Relaxed structures: FeVO4

In FeVO4, every Fe atom was replaced by B or In. Each began in the structure of FeVO4, and the atoms and the lattice relaxed within its symmetry.

InVO4 (Cmmm), unstable to distortion according to a learned potential, relaxed in PBEsol (Quantum ESPRESSO):
{"group": "Cmmm", "cell": {"a": 6.583, "b": 6.824, "c": 2.987}, "sites": [["In", "2c", 0, 0.5, 0.5], ["O", "4g", 0.222, 0.5, 0], ["O", "4j", 0, 0.1765, 0.5], ["V", "2a", 0, 0, 0]]}

InVO4 (Cmmm), held on the lattice of FeVO4, relaxed in PBEsol (Quantum ESPRESSO):
{"group": "Cmmm", "cell": {"a": 6.272, "b": 6.307, "c": 2.757}, "sites": [["In", "2c", 0, 0.5, 0.5], ["O", "4g", 0.2247, 0.5, 0], ["O", "4j", 0, 0.1864, 0.5], ["V", "2a", 0, 0, 0]]}
